Relaxed structures: Hf2Al2Si2C5

One point defect at a time was put into Hf2Al2Si2C5: Si-on-Al antisite (3-fold site); Al-on-Hf antisite (6-fold site). The perfect cell has 44 atoms. Its lattice was held, and the atoms relaxed.

Hf2Al2Si2C5 (R3m), relaxed in r2SCAN+SOC:
{"group": "R3m", "cell": {"a": 3.259, "c": 40.449}, "sites": [["Al", "3a", 0, 0, 0.0864], ["Al", "3a", 0, 0, 0.1982], ["C", "3a", 0, 0, 0.1378], ["C", "3a", 0, 0, 0.2549], ["C", "3a", 0, 0, 0.7347], ["C", "3a", 0, 0, 0.8635], ["C", "3a", 0, 0, 0.9989], ["Hf", "3a", 0, 0, 0.3638], ["Hf", "3a", 0, 0, 0.6345], ["Si", "3a", 0, 0, 0.8149], ["Si", "3a", 0, 0, 0.9123]]}

A neutral Si-on-Al antisite (3-fold site) in Hf2Al2Si2C5 (R3m), 44-atom cell, relaxed in r2SCAN:
{"group": "R3m", "cell": {"a": 6.52, "c": 40.464}, "sites": [["Al", "3a", 0, 0, 0.4142], ["Al", "9b", 0.1668, 0.3336, 0.7471], ["Al", "9b", 0.1675, 0.3349, 0.6352], ["C", "3a", 0, 0, 0.2478], ["C", "3a", 0, 0, 0.3638], ["C", "3a", 0, 0, 0.5017], ["C", "3a", 0, 0, 0.6364], ["C", "3a", 0, 0, 0.7651], ["C", "9b", 0.0007, 0.5003, 0.7655], ["C", "9b", 0.0025, 0.5013, 0.2453], ["C", "9b", 0.1667, 0.3335, 0.8341], ["C", "9b", 0.1671, 0.3342, 0.6954], ["C", "9b", 0.1743, 0.3486, 0.9701], ["Hf", "3a", 0, 0, 0.1364], ["Hf", "3a", 0, 0, 0.8653], ["Hf", "9b", 0.0008, 0.5004, 0.8659], ["Hf", "9b", 0.167, 0.3339, 0.4697], ["Si", "3a", 0, 0, 0.2959], ["Si", "3a", 0, 0, 0.5883], ["Si", "3a", 0, 0, 0.6852], ["Si", "9b", 0.0069, 0.5035, 0.5856], ["Si", "9b", 0.1686, 0.3373, 0.0193]]}

A neutral Si-on-Al antisite (3-fold site) in Hf2Al2Si2C5 (R3m), 44-atom cell, relaxed in PBEsol:
{"group": "R3m", "cell": {"a": 6.515, "c": 40.191}, "sites": [["Al", "3a", 0, 0, 0.5856], ["Al", "9b", 0.0005, 0.5002, 0.5861], ["Al", "9b", 0.002, 0.501, 0.6973], ["C", "3a", 0, 0, 0.2346], ["C", "3a", 0, 0, 0.3638], ["C", "3a", 0, 0, 0.4985], ["C", "3a", 0, 0, 0.6365], ["C", "3a", 0, 0, 0.7533], ["C", "9b", 0.0004, 0.5002, 0.4989], ["C", "9b", 0.0012, 0.5006, 0.6382], ["C", "9b", 0.015, 0.5075, 0.3637], ["C", "9b", 0.167, 0.334, 0.5676], ["C", "9b", 0.1676, 0.3352, 0.0892], ["Hf", "3a", 0, 0, 0.1347], ["Hf", "3a", 0, 0, 0.8634], ["Hf", "9b", 0.0003, 0.5002, 0.8636], ["Hf", "9b", 0.0004, 0.5002, 0.1341], ["Si", "3a", 0, 0, 0.3143], ["Si", "3a", 0, 0, 0.412], ["Si", "3a", 0, 0, 0.704], ["Si", "9b", 0.0037, 0.5019, 0.3137], ["Si", "9b", 0.1706, 0.3412, 0.7474]]}

A neutral Si-on-Al antisite (3-fold site) in Hf2Al2Si2C5 (R3m), 44-atom cell, relaxed in r2SCAN+SOC:
{"group": "R3m", "cell": {"a": 6.518, "c": 40.449}, "sites": [["Al", "3a", 0, 0, 0.4143], ["Al", "9b", 0.1668, 0.3336, 0.7471], ["Al", "9b", 0.1675, 0.3349, 0.6352], ["C", "3a", 0, 0, 0.2477], ["C", "3a", 0, 0, 0.3639], ["C", "3a", 0, 0, 0.5017], ["C", "3a", 0, 0, 0.6364], ["C", "3a", 0, 0, 0.7652], ["C", "9b", 0.0007, 0.5003, 0.7655], ["C", "9b", 0.0026, 0.5013, 0.2453], ["C", "9b", 0.1667, 0.3334, 0.8341], ["C", "9b", 0.1671, 0.3342, 0.6954], ["C", "9b", 0.1743, 0.3485, 0.9701], ["Hf", "3a", 0, 0, 0.1364], ["Hf", "3a", 0, 0, 0.8653], ["Hf", "9b", 0.001, 0.5005, 0.8659], ["Hf", "9b", 0.1669, 0.3339, 0.4697], ["Si", "3a", 0, 0, 0.2959], ["Si", "3a", 0, 0, 0.5883], ["Si", "3a", 0, 0, 0.6852], ["Si", "9b", 0.0068, 0.5034, 0.5855], ["Si", "9b", 0.1686, 0.3373, 0.0193]]}

A neutral Al-on-Hf antisite (6-fold site) in Hf2Al2Si2C5 (R3m), 44-atom cell, relaxed in r2SCAN:
{"group": "R3m", "cell": {"a": 6.52, "c": 40.464}, "sites": [["Al", "3a", 0, 0, 0.6373], ["Al", "3a", 0, 0, 0.8014], ["Al", "3a", 0, 0, 0.9142], ["Al", "9b", 0.0001, 0.5, 0.8022], ["Al", "9b", 0.1693, 0.3385, 0.2476], ["C", "3a", 0, 0, 0.0005], ["C", "3a", 0, 0, 0.1359], ["C", "3a", 0, 0, 0.2654], ["C", "3a", 0, 0, 0.745], ["C", "3a", 0, 0, 0.8624], ["C", "9b", 0.0001, 0.5001, 0.862], ["C", "9b", 0.0027, 0.5013, 0.2657], ["C", "9b", 0.1667, 0.3334, 0.4697], ["C", "9b", 0.1674, 0.3348, 0.0779], ["C", "9b", 0.1704, 0.3408, 0.3336], ["Hf", "3a", 0, 0, 0.366], ["Hf", "9b", 0.001, 0.5005, 0.3652], ["Hf", "9b", 0.1669, 0.3337, 0.9695], ["Si", "3a", 0, 0, 0.0872], ["Si", "3a", 0, 0, 0.1854], ["Si", "9b", 0.001, 0.5005, 0.0876], ["Si", "9b", 0.1669, 0.3337, 0.5186]]}

A neutral Al-on-Hf antisite (6-fold site) in Hf2Al2Si2C5 (R3m), 44-atom cell, relaxed in PBEsol:
{"group": "R3m", "cell": {"a": 6.515, "c": 40.191}, "sites": [["Al", "3a", 0, 0, 0.0856], ["Al", "3a", 0, 0, 0.1983], ["Al", "3a", 0, 0, 0.3626], ["Al", "9b", 0.0051, 0.5025, 0.0856], ["Al", "9b", 0.1667, 0.3335, 0.5301], ["C", "3a", 0, 0, 0.1377], ["C", "3a", 0, 0, 0.2564], ["C", "3a", 0, 0, 0.7346], ["C", "3a", 0, 0, 0.8644], ["C", "3a", 0, 0, 0.9989], ["C", "9b", 0.0001, 0.5001, 0.257], ["C", "9b", 0.0067, 0.5033, 0.9995], ["C", "9b", 0.1667, 0.3334, 0.1974], ["C", "9b", 0.1667, 0.3334, 0.4715], ["C", "9b", 0.1682, 0.3364, 0.0673], ["Hf", "3a", 0, 0, 0.6341], ["Hf", "9b", 0.0005, 0.5003, 0.3638], ["Hf", "9b", 0.168, 0.336, 0.9682], ["Si", "3a", 0, 0, 0.8137], ["Si", "3a", 0, 0, 0.9125], ["Si", "9b", 0.0009, 0.5004, 0.8142], ["Si", "9b", 0.1676, 0.3352, 0.2459]]}

A neutral Al-on-Hf antisite (6-fold site) in Hf2Al2Si2C5 (R3m), 44-atom cell, relaxed in r2SCAN+SOC:
{"group": "R3m", "cell": {"a": 6.518, "c": 40.449}, "sites": [["Al", "3a", 0, 0, 0.6374], ["Al", "3a", 0, 0, 0.8017], ["Al", "3a", 0, 0, 0.9142], ["Al", "9b", 0.0003, 0.5001, 0.8022], ["Al", "9b", 0.1693, 0.3386, 0.2477], ["C", "3a", 0, 0, 0.0002], ["C", "3a", 0, 0, 0.1358], ["C", "3a", 0, 0, 0.2654], ["C", "3a", 0, 0, 0.745], ["C", "3a", 0, 0, 0.8624], ["C", "9b", 0.0001, 0.5001, 0.8621], ["C", "9b", 0.0026, 0.5013, 0.2658], ["C", "9b", 0.1667, 0.3334, 0.4697], ["C", "9b", 0.1679, 0.3358, 0.0778], ["C", "9b", 0.1704, 0.3407, 0.3337], ["Hf", "3a", 0, 0, 0.3659], ["Hf", "9b", 0.1668, 0.3336, 0.9695], ["Hf", "9b", 0.1671, 0.3342, 0.6985], ["Si", "3a", 0, 0, 0.0867], ["Si", "3a", 0, 0, 0.1854], ["Si", "9b", 0.0009, 0.5004, 0.0877], ["Si", "9b", 0.1667, 0.3335, 0.5186]]}
